Tetragonal Sc3P2 from first principles

The starting structure is that of Sc3As2 (P4/m), with As replaced by P.

We optimised the atoms and lattice with plane-wave PBE in VASP, keeping the symmetry. We then ran r2SCAN (VASP) on the result. For comparison we relaxed it with the machine-learned potential MACE-MPA-0.

Computing times, on virtual CPUs of a shared server
Method | k-points | One run
PBE (VASP) | 3×3×8 | 2.7 min on 4 CPUs
r2SCAN (VASP) | 3×3×8 | 3.3 min on 12 CPUs
MACE-MPA-0 | n/a | under 1 s on 1 CPU
One run is the wall time to compute the 20-atom cell from scratch, at fixed geometry with those k-points, plus any analysis of its bands, orbitals and charges, which differs between methods.

The density of states is a broadened average over interpolated bands, and can be 20% or more from the value at the Fermi level itself. The formation energy's elemental references include orthorhombic P.

Tetragonal, P4/m (No. 83), with a = 10.108 Å, c = 3.762 Å
P 4k (0.4190, 0.2553, 1/2), 4j (0.0485, 0.2735, 0)
Sc 4k (0.1946, 0.1375, 1/2), 4j (0.2791, 0.3956, 0), 2f (0, 1/2, 1/2), 1d (1/2, 1/2, 1/2), 1a (0, 0, 0)

Property | Method and value
Formation energy (eV/atom) | PBE gives −1.224, MACE-MPA-0 gives −1.230
Bulk modulus (GPa) | MACE-MPA-0 gives 91
Density of states within 0.4 eV of E_F (states/eV per atom) | PBE gives 0.84, r2SCAN gives 0.77

PBE in the program GPAW has no result, as it didn't converge within the allowed steps. PW91 in the program GPAW has no result, as it didn't converge within the allowed steps.

At 0 K, MACE-MPA-0 finds no imaginary vibration in a supercell of 80 atoms.